Relaxed structures: Ca6In2O

In Ca6In2O, one O atom in 4 was replaced by C, N or S. All runs used one cell of 36 atoms, in which the atoms and the lattice relaxed.

C substituting for O in Ca6In2O (Fm-3m), 1 in 4, relaxed in r2SCAN (VASP):
{"group": "Pm-3m", "cell": {"a": 10.042}, "sites": [["C", "1a", 0, 0, 0], ["Ca", "6e", 0, 0, 0.2416], ["Ca", "6f", 0.2408, 0.5, 0.5], ["Ca", "12h", 0, 0.2585, 0.5], ["In", "8g", 0.2548, 0.2548, 0.2548], ["O", "3c", 0, 0.5, 0.5]]}

C substituting for O in Ca6In2O (Fm-3m), 1 in 4, relaxed in PBEsol (VASP):
{"group": "Pm-3m", "cell": {"a": 9.926}, "sites": [["C", "1a", 0, 0, 0], ["Ca", "6e", 0, 0, 0.2419], ["Ca", "6f", 0.2414, 0.5, 0.5], ["Ca", "12h", 0, 0.2584, 0.5], ["In", "8g", 0.2546, 0.2546, 0.2546], ["O", "3c", 0, 0.5, 0.5]]}

N substituting for O in Ca6In2O (Fm-3m), 1 in 4, relaxed in r2SCAN (VASP):
{"group": "Pm-3m", "cell": {"a": 9.991}, "sites": [["Ca", "6e", 0, 0, 0.2394], ["Ca", "6f", 0.2421, 0.5, 0.5], ["Ca", "12h", 0, 0.2576, 0.5], ["In", "8g", 0.2524, 0.2524, 0.2524], ["N", "1a", 0, 0, 0], ["O", "3c", 0, 0.5, 0.5]]}

N substituting for O in Ca6In2O (Fm-3m), 1 in 4, relaxed in PBEsol (VASP):
{"group": "Pm-3m", "cell": {"a": 9.878}, "sites": [["Ca", "6e", 0, 0, 0.2395], ["Ca", "6f", 0.2424, 0.5, 0.5], ["Ca", "12h", 0, 0.2575, 0.5], ["In", "8g", 0.2523, 0.2523, 0.2523], ["N", "1a", 0, 0, 0], ["O", "3c", 0, 0.5, 0.5]]}

S substituting for O in Ca6In2O (Fm-3m), 1 in 4, relaxed in r2SCAN (VASP):
{"group": "Pm-3m", "cell": {"a": 10.084}, "sites": [["Ca", "6e", 0, 0, 0.2648], ["Ca", "6f", 0.2427, 0.5, 0.5], ["Ca", "12h", 0, 0.2609, 0.5], ["In", "8g", 0.2523, 0.2523, 0.2523], ["O", "3c", 0, 0.5, 0.5], ["S", "1a", 0, 0, 0]]}

S substituting for O in Ca6In2O (Fm-3m), 1 in 4, relaxed in PBEsol (VASP):
{"group": "Pm-3m", "cell": {"a": 9.97}, "sites": [["Ca", "6e", 0, 0, 0.2647], ["Ca", "6f", 0.2431, 0.5, 0.5], ["Ca", "12h", 0, 0.2608, 0.5], ["In", "8g", 0.2519, 0.2519, 0.2519], ["O", "3c", 0, 0.5, 0.5], ["S", "1a", 0, 0, 0]]}
